Crystal record: Fe5Cu2Ni (R-3m)

Fe5Cu2Ni was built from Ru5Co2Ni (R-3m; itself made from IrCoAl2 by substitution) by replacing Co by Cu, then replacing Ru by Fe.

The geometry is from PBEsol (VASP, 500 eV cutoff) under symmetry constraints. Single-point runs followed with r2SCAN (VASP). Values from the machine-learned potential MACE-MPA-0 follow a separate relaxation.

Computing times, on virtual CPUs of a shared Intel Xeon server
Method | k-points | One run
PBEsol (VASP) | 11×11×11 | not given
r2SCAN (VASP) | 11×11×11 | not given
MACE-MPA-0 | n/a | under 1 s on 1 CPU
PBEsol+DMFT (w2dynamics) | 10×10×10 | 23 min on 16 CPUs
One run is the wall time to compute the 8-atom cell from scratch, at fixed geometry with those k-points, plus any analysis of its bands, orbitals and charges, which differs between methods. DMFT's k-points and times are for primitive cells, which can have fewer atoms, and one run covers its bands and all the iterations of its loop.

A machine-learned potential finds that this structure, once disturbed, distorts and gains at least 78 meV per atom. The density of states is a broadened average over interpolated bands, and can be 20% or more from the value at the Fermi level itself. Bulk Fe5Cu2Ni was computed with parallel spins. At its relaxed geometry under PBEsol, one antiparallel start ends about 170 meV per magnetic atom higher, and no other order was tried.

Property | PBEsol | MACE-MPA-0 | r2SCAN
Formation energy (eV/atom) | 0.192 | 0.149 | n/a
Spin moment per atom (μB) | 1.69 | n/a | 1.88
Volume per atom (Å³) | 11.27 | 11.91 | n/a
Density of states at E_F (states/eV per atom) | 1.24 | n/a | 0.85

It has no band gap in PBEsol, and the states at the Fermi level are mainly Fe d. Dynamical mean-field theory (PBEsol+DMFT in w2dynamics; U = 9.4 eV and J = 0.98 eV on Cu d; U = 6.6 eV and J = 0.82 eV on Fe d; U = 8.5 eV and J = 0.93 eV on Ni d) describes the paramagnet at 600 K. Such results depend on U and J. The paramagnet is a metal whose carriers scatter off the localised d electrons of Fe, so no mass enhancement is given. It has unscreened d moments of up to 2.3 μB.

At 0 K, MACE-MPA-0 finds almost no stiffness against one strain. In PBEsol it is unstable against its elements.

data_Fe5Cu2Ni
_symmetry_space_group_name_H-M 'R-3m'
_symmetry_Int_Tables_number 166
_cell_length_a 3.995
_cell_length_b 3.995
_cell_length_c 19.564
_cell_angle_alpha 90
_cell_angle_beta 90
_cell_angle_gamma 120
loop_
_atom_site_label
_atom_site_fract_x
_atom_site_fract_y
_atom_site_fract_z
Cu1 0 0 0.2493
Ni1 0 0 0
Fe1 0 0 0.375
Fe2 0 0 0.125
Fe3 0 0 0.5